TaNb2Ir6Al3 (P-3m1)

This crystal was built from TaNb2Ru6Al3 (P-3m1; itself made from NbRu2Al by substitution) by replacing Ru by Ir.

VASP relaxed the cell in r2SCAN, with PBE PAW potentials (Al, Nb_sv, Ta_pv, Ir), a 450 eV cutoff, Gaussian smearing of 0.1 eV. That geometry also served for LDA (Quantum ESPRESSO). A copy was also relaxed with PBEsol (VASP) and the machine-learned potential MACE-MPA-0.

Computing times, on virtual CPUs of a shared Intel Xeon server
Method | k-points | One run
r2SCAN (VASP) | 9×9×3 | not given
r2SCAN (GPAW) | 9×9×3 | 2.5 min on 8 CPUs
PBEsol (VASP) | 9×9×3 | not given
LDA (Quantum ESPRESSO) | 9×9×3 | not given
LAK (VASP) | 9×9×3 | not given
MACE-MPA-0 | n/a | under 1 s on 1 CPU
One run is the wall time to compute the 12-atom cell from scratch, at fixed geometry with those k-points, plus any analysis of its bands, orbitals and charges, which differs between methods.

A machine-learned potential finds that this structure, once disturbed, distorts and gains at least 130 meV per atom. The density of states is a broadened average over interpolated bands, and can be 20% or more from the value at the Fermi level itself.

{"space_group": "P-3m1 (No. 164)", "abc_angstrom": [4.322, 4.322, 11.424], "angles": [90, 90, 120], "sites": [["Al", "1a", 0, 0, 0], ["Al", "2d", 0.6667, 0.3333, 0.3246], ["Nb", "2d", 0.3333, 0.6667, 0.1682], ["Ir", "2d", 0.6667, 0.3333, 0.0642], ["Ir", "2c", 0, 0, 0.2751], ["Ir", "2d", 0.3333, 0.6667, 0.4201], ["Ta", "1b", 0, 0, 0.5]]}

Method | Formation energy (eV/atom) | Volume per atom (Å³) | Density of states within 0.4 eV of E_F (states/eV per atom)
r2SCAN | −0.665 | 15.40 | 0.63
PBEsol | −0.561 | 15.19 | 0.70
MACE-MPA-0 | −0.579 | 15.17 | n/a
LDA | n/a | n/a | 0.69

It has no band gap in r2SCAN, and the states at the Fermi level are mainly Ir d.

At 0 K, MACE-MPA-0 finds it unstable, with imaginary vibration at the zone centre (down to 48i cm⁻¹).